Crystal record: Ru4C2SSe (P-6m2)

Ru4C2SSe was modelled from Ti4C2SSe (P-6m2) by replacing Ti by Ru.

How was it computed?
The geometry is from r2SCAN (our DFT code, 500 eV cutoff) under symmetry constraints. Values from the hybrid HSE06 (our DFT code) follow a separate relaxation.

Computing times, on virtual CPUs of a shared AMD EPYC server
Method | k-points | One run
r2SCAN (our DFT code) | 13×13×3 | 54 s on 1 CPU
r2SCAN+SOC (our DFT code) | 13×13×3 | 1.7 min on 1 CPU
HSE06 (our DFT code) | 11×11×3 | 42 s on 6 CPUs
HSE03+SOC (our DFT code) | 11×11×3 | 2.9 min on 16 CPUs
PBEsol+DMFT (w2dynamics) | 18×18×4 | not given
One run is the wall time to compute the 8-atom cell from scratch, at fixed geometry with those k-points, plus any analysis of its bands, orbitals and charges, which differs between methods. DMFT's k-points and times are for primitive cells, which can have fewer atoms, and one run covers its bands and all the iterations of its loop.

The formation energy's elemental references include diamond-cubic C and the S8 molecule. HSE06 tends to make a metal's bands too wide and its moments too large, so a GGA is often nearer to measurement. The density of states is a broadened average over interpolated bands, and can be 20% or more from the value at the Fermi level itself.

Where are the atoms?
The crystal is hexagonal (P-6m2). Its primitive cell in JSON:
{"lattice_angstrom": [[3.286, 0.0, 0.0], [-1.643, 2.8457, 0.0], [0.0, 0.0, 11.021]], "species": ["C", "C", "S", "Ru", "Ru", "Ru", "Ru", "Se"], "fractional": [[0.6667, 0.3333, 0.2572], [0.6667, 0.3333, 0.7428], [0.3333, 0.6667, 0.5], [0.0, 0.0, 0.3423], [0.0, 0.0, 0.6577], [0.3333, 0.6667, 0.1747], [0.3333, 0.6667, 0.8253], [0.0, 0.0, 0.0]]}

What does the calculation predict?
Method | Formation energy (eV/atom) | Volume per atom (Å³) | Density of states at E_F (states/eV per atom) | Highest phonon at Γ (cm⁻¹)
r2SCAN | 0.264 | 12.88 | 0.59 | n/a
HSE06 | 0.272 | 12.54 | 0.43 | 434

It has no band gap in r2SCAN, and the states at the Fermi level are mainly Ru d. It has none in HSE06 or HSE03+SOC either. VdW-DF2 in the program VASP disagrees on the volume per atom, giving 14.32 Å³. The machine-learned potential MACE-MPA-0 disagrees on the highest TO phonon at Γ, giving 282 cm⁻¹. Dynamical mean-field theory (PBEsol+DMFT in w2dynamics; U = 4.7 eV and J = 0.62 eV on Ru d; a static U of 3 eV on S p and 3 eV on Se p) describes the paramagnet at 600 K. Such results depend on U and J, and some true Mott insulators stay metals. The paramagnet is a Fermi liquid. It has a mass enhancement of 1.2 and no large unscreened d moment.

What is known of its stability?
At 0 K, PBEsol in our DFT code finds an imaginary vibration in a supercell of 400 atoms, which may only come from too few k-points. In r2SCAN it is unstable against its elements.